Mo4RhPt2Ni (Amm2)

The starting structure is that of MoPt (Amm2), with 1/4 of the Pt replaced by Rh and 1/4 of the Pt replaced by Ni in one ordered arrangement.

How was it computed?
VASP relaxed the cell in r2SCAN, with PBE PAW potentials (Ni, Mo_sv, Rh_pv, Pt), a 500 eV cutoff, Gaussian smearing of 0.1 eV. A copy was also relaxed with the machine-learned potential MACE-MPA-0.

Computing times, on virtual CPUs of a shared Intel Xeon server
Method | k-points | One run
r2SCAN (VASP) | 8×8×8 | not given
r2SCAN (GPAW) | 8×8×8 | 7.1 min on 8 CPUs
TM (VASP) | 8×8×8 | not given
TPSS (VASP) | 8×8×8 | not given
MACE-MPA-0 | n/a | under 1 s on 1 CPU
One run is the wall time to compute the 8-atom cell from scratch, at fixed geometry with those k-points, plus any analysis of its bands, orbitals and charges, which differs between methods.

The properties listed below are for a state with no moment on Ni. The density of states is a broadened average over interpolated bands, and can be 20% or more from the value at the Fermi level itself.

Where are the atoms?
The crystal is orthorhombic (Amm2). Its primitive cell in extended XYZ format, in Å:
8
Lattice="4.4508 0 0 0 2.7461 4.7717 0 -2.7461 4.7717" pbc="T T T"
Ni 2.225 0 1.59
Mo 0 0 3.111
Mo 2.225 0 6.379
Mo 0 1.356 5.56
Mo 0 -1.356 5.56
Rh 0 0 7.999
Pt 2.225 -1.377 3.989
Pt 2.225 1.377 3.989

What is known of its stability?
At 0 K, MACE-MPA-0 finds no imaginary vibration in a supercell of 64 atoms.

What does the calculation predict?
Property | Method and value
Formation energy (eV/atom) | r2SCAN gives −0.092, MACE-MPA-0 gives −0.123
Volume per atom (Å³) | r2SCAN gives 14.58, MACE-MPA-0 gives 14.69
Bulk modulus (GPa) | MACE-MPA-0 gives 253
Density of states at E_F (states/eV per atom) | r2SCAN gives 0.96

It has no band gap in r2SCAN.